Crystal record: Ti6InSn (P21/m)

Ti6InSn was modelled from Ti3In (Pmmn) by making a 2 + 2 superlattice of In and Sn (010) planes ({11-20} on the underlying hexagonal axes).

How was it computed?
r2SCAN: meta-GGA DFT (VASP), gave the structure
PBEsol: plane-wave DFT (VASP), relaxed for itself
MACE-MPA-0: machine-learned potential, relaxed for itself

Computing times, on virtual CPUs of a shared Intel Xeon server
Method | k-points | One run
r2SCAN (VASP) | 7×6×3 | 2.2 min on 16 CPUs
PBEsol (VASP) | 7×6×3 | 5.4 min on 8 CPUs
MACE-MPA-0 | n/a | under 1 s on 1 CPU
One run is the wall time to compute the 16-atom cell from scratch, at fixed geometry with those k-points, plus any analysis of its bands, orbitals and charges, which differs between methods.

The density of states is a broadened average over interpolated bands, and can be 20% or more from the value at the Fermi level itself. The k-mesh alone can make changes of about 3% in the density of states, so its trend here is hardly resolved.

What does the calculation predict?
Property | r2SCAN | PBEsol | MACE-MPA-0
Formation energy (eV/atom) | −0.256 | −0.258 | −0.218
Volume per atom (Å³) | 17.96 | 17.41 | 18.06
Bulk modulus (GPa) | n/a | n/a | 120
Density of states within 0.4 eV of E_F (states/eV per atom) | 1.01 | 1.11 | n/a

It has no band gap in r2SCAN, and the states at the Fermi level are mainly Ti d.

What is known of its stability?
At 0 K, MACE-MPA-0 finds no imaginary vibration in a supercell of 64 atoms.

Where are the atoms?
The crystal is monoclinic (P21/m). Its primitive cell in fractional coordinates:
a, b, c = 4.779, 5.27, 11.411 Å; α, β, γ = 90.04°, 90°, 90°
Ti 0.5 0.8531 0.7506
Ti 0.5 0.848 0.2495
Ti 0 0.1469 0.9994
Ti 0 0.152 0.5005
Ti 0.5 0.3556 0.8748
Ti 0.5 0.3591 0.3739
Ti 0 0.6444 0.8752
Ti 0 0.6409 0.3761
Ti 0.5 0.3589 0.6266
Ti 0.5 0.3552 0.1254
Ti 0 0.6448 0.6246
Ti 0 0.6411 0.1234
Sn 0.5 0.8416 0.0003
Sn 0 0.1584 0.7497
In 0.5 0.8456 0.4998
In 0 0.1544 0.2502